Cubic LiInCo4Se8 from first principles

The starting structure is that of NiCo2S4 (Fd-3m), with Ni replaced by equal parts of Li and In and S replaced by Se in one ordered arrangement.

We optimised the atoms and lattice with plane-wave PBEsol in our DFT code, keeping the symmetry. We then ran the hybrid HSE06 (our DFT code) on the result. For comparison we relaxed it with RPBE+U (VASP; U = 3.32 eV on Co d).

Computing times, on virtual CPUs of a shared Intel Xeon (Granite Rapids) server
Method | k-points | One run
PBEsol (our DFT code) | 4×4×4 | 71 s on 1 CPU
RPBE+U (VASP) | 4×4×4 | not given
r2SCAN (our DFT code) | 4×4×4 | 64 s on 1 CPU
HSE06 (our DFT code) | 3×3×3 | 4 min on 2 CPUs
One run is the wall time to compute the 14-atom cell from scratch, at fixed geometry with those k-points, plus any analysis of its bands, orbitals and charges, which differs between methods.

The HSE06 k-mesh misses a band edge, which was reached by a step of 0.38 eV along the PBEsol bands. The properties listed below are for a state with no moment on Co.

data_LiInCo4Se8
_symmetry_space_group_name_H-M 'F-43m'
_symmetry_Int_Tables_number 216
_cell_length_a 10.207
_cell_length_b 10.207
_cell_length_c 10.207
_cell_angle_alpha 90
_cell_angle_beta 90
_cell_angle_gamma 90
loop_
_atom_site_label
_atom_site_fract_x
_atom_site_fract_y
_atom_site_fract_z
Li1 0.25 0.25 0.25
Co1 0.1219 0.1219 0.6219
Se1 0.107 0.107 0.393
Se2 0.1451 0.1451 0.8549
In1 0 0 0

Li has 4 Se at 2.53 Å; In has 4 Se at 2.57 Å; Co has 6 Se at 2.35 to 2.40 Å.

Band gap (eV): PBEsol gives 0.11, HSE06 gives 0.94, RPBE+U gives 0.38
Formation energy (eV/atom): PBEsol gives −0.438
Volume per atom (Å³): PBEsol gives 18.99, RPBE+U gives 20.73
Bulk modulus (GPa): PBEsol gives 81
Shear modulus (GPa): PBEsol gives 32
Debye temperature from elasticity (K): PBEsol gives 285

The machine-learned potential PET-OMat-S disagrees on the Debye temperature from elasticity, giving 205 K.

At 0 K, PBEsol finds no imaginary vibration at the zone centre.